Crystal record: SnZn4S5 (I-4m2)

This crystal was built from CdZn4S5 (I-4m2; itself made from CdZn4Se5 by substitution) by replacing Cd by Sn.

Method
The geometry is from PBE (VASP, 450 eV cutoff) under symmetry constraints. Single-point runs followed with the hybrid B3LYP (VASP). Values from the machine-learned potential PET-MAD-S 1.6 follow a separate relaxation.

Computing times, on virtual CPUs of a shared server
Method | k-points | One run
PBE (VASP) | 6×6×6 | 5.4 min on 1 CPU
B3LYP (VASP) | 3×3×3 | 6.3 min on 8 CPUs
PET-MAD-S 1.6 | n/a | under 1 s on 1 CPU
One run is the wall time to compute the 10-atom cell from scratch, at fixed geometry with those k-points, plus any analysis of its bands, orbitals and charges, which differs between methods.

A machine-learned potential finds that this structure, once disturbed, distorts and gains at least 41 meV per atom. The B3LYP k-mesh misses a band edge, which was reached by a step of 0.38 eV along the PBE bands. The formation energy's elemental references include the S8 molecule.

Structure
The crystal is tetragonal (I-4m2). Its primitive cell in POSCAR format:
SnZn4S5
1.0
0.5381 -2.7169 -2.7696
0.5381 -2.7169 2.7696
-14.3719 -2.8466 -2.7696
S Zn Sn
5 4 1
Direct
0.25 0.25 0.5
0.6589 0.8411 0.6821
0.0681 0.4319 0.8639
0.4319 0.0681 0.1361
0.8411 0.6589 0.3179
0.8866 0.1134 0.2268
0.2956 0.7044 0.4089
0.7044 0.2956 0.5911
0.1134 0.8866 0.7732
0.5 0.5 0

Zn has 4 S at 2.37 Å; Sn has 4 S at 2.80 Å.

Properties
Band gap (eV): PBE gives 1.04, B3LYP gives 2.08
Formation energy (eV/atom): PBE gives −0.635, PET-MAD-S 1.6 gives −0.802
Volume per atom (Å³): PBE gives 22.48, PET-MAD-S 1.6 gives 21.80

In PBE the gap is indirect; the valence edge is mainly S p; the conduction edge is mainly Sn p and S p.

Stability
At 0 K, PET-MAD-S 1.6 finds it unstable, with imaginary vibration at the zone centre (down to 53i cm⁻¹).